Relaxed structures: B4AlNP4

In B4AlNP4, every P atom was replaced by As or Sb. Each began in the structure of B4AlNP4, and the atoms and the lattice relaxed within its symmetry.

B4AlNP4 (R3m), relaxed in PBEsol (VASP):
{"group": "R3m", "cell": {"a": 3.183, "c": 39.398}, "sites": [["Al", "3a", 0, 0, 0.5914], ["B", "3a", 0, 0, 0.0023], ["B", "3a", 0, 0, 0.2028], ["B", "3a", 0, 0, 0.4019], ["B", "3a", 0, 0, 0.8016], ["N", "3a", 0, 0, 0.2432], ["P", "3a", 0, 0, 0.052], ["P", "3a", 0, 0, 0.4516], ["P", "3a", 0, 0, 0.6521], ["P", "3a", 0, 0, 0.8511]]}

B4AlNAs4 (R3m), relaxed in r2SCAN (VASP):
{"group": "R3m", "cell": {"a": 3.334, "c": 41.136}, "sites": [["Al", "3a", 0, 0, 0.41], ["As", "3a", 0, 0, 0.1474], ["As", "3a", 0, 0, 0.3497], ["As", "3a", 0, 0, 0.548], ["As", "3a", 0, 0, 0.9487], ["B", "3a", 0, 0, 0.1976], ["B", "3a", 0, 0, 0.5983], ["B", "3a", 0, 0, 0.795], ["B", "3a", 0, 0, 0.999], ["N", "3a", 0, 0, 0.7563]]}

B4AlNAs4 (R3m), held on the lattice of B4AlNP4, relaxed in PBEsol (VASP):
{"group": "R3m", "cell": {"a": 3.183, "c": 39.398}, "sites": [["Al", "3a", 0, 0, 0.4097], ["As", "3a", 0, 0, 0.1476], ["As", "3a", 0, 0, 0.3502], ["As", "3a", 0, 0, 0.5482], ["As", "3a", 0, 0, 0.949], ["B", "3a", 0, 0, 0.1976], ["B", "3a", 0, 0, 0.5983], ["B", "3a", 0, 0, 0.7948], ["B", "3a", 0, 0, 0.9991], ["N", "3a", 0, 0, 0.7555]]}
